GeHfSiN4 (P21/m)

This crystal was modelled from GeSi2N4 (P21/m; itself made from Si3N4 by substitution) by replacing 50% of the Si by Hf in an ordered pattern.

Method
Structure relaxed by PBEsol in the program VASP. Also run on that structure: the hybrid HSE06 (VASP) and LAK (VASP). Relaxed separately: the machine-learned potential PET-MAD-S 1.6+D3(BJ).

Computing times, on virtual CPUs of a shared server
Method | k-points | One run
PBEsol (VASP) | 4×8×4 | 3.2 min on 2 CPUs
LAK (VASP) | 4×8×4 | 9.4 min on 2 CPUs
HSE06 (VASP) | 2×5×2 | 6.1 min on 12 CPUs
PET-MAD-S 1.6+D3(BJ) | n/a | under 1 s on 1 CPU
One run is the wall time to compute the 14-atom cell from scratch, at fixed geometry with those k-points, plus any analysis of its bands, orbitals and charges, which differs between methods.

A machine-learned potential finds that this structure, once disturbed, distorts and gains at least 53 meV per atom.

Structure
Monoclinic, P21/m (No. 11), with a = 7.868 Å, b = 3.119 Å, c = 8.033 Å, β = 114.2°
N 2e (0.369, 1/4, 0.695), 2e (0.016, 1/4, 0.661), 2e (0.708, 1/4, 0.014), 2e (0.321, 1/4, 0.287)
Si 2e (0.391, 3/4, 0.225)
Hf 2e (0.159, 1/4, 0.435)
Ge 2e (0.254, 1/4, 0.851)

Hf has 5 N at 2.01 to 2.50 Å; Si has 4 N at 1.73 to 1.79 Å; Ge has 4 N at 1.83 to 1.87 Å.

Properties
Property | Method and value
Band gap (eV) | PBEsol gives 2.14, HSE06 gives 3.42, LAK gives 2.90
Formation energy (eV/atom) | PBEsol gives −0.952, PET-MAD-S 1.6+D3(BJ) gives −1.043
Volume per atom (Å³) | PBEsol gives 12.84, PET-MAD-S 1.6+D3(BJ) gives 12.76
Harmonic-mean electron mass (m_e) | PBEsol gives 0.614, LAK gives 0.654
Harmonic-mean hole mass (m_e) | PBEsol gives 1.57, LAK gives 1.66

In PBEsol the gap is indirect; the valence edge is mainly N p. In GPAW, PBEsol gives a formation energy of −0.863 eV/atom.

Stability
At 0 K, PET-MAD-S 1.6+D3(BJ) finds it unstable against strain.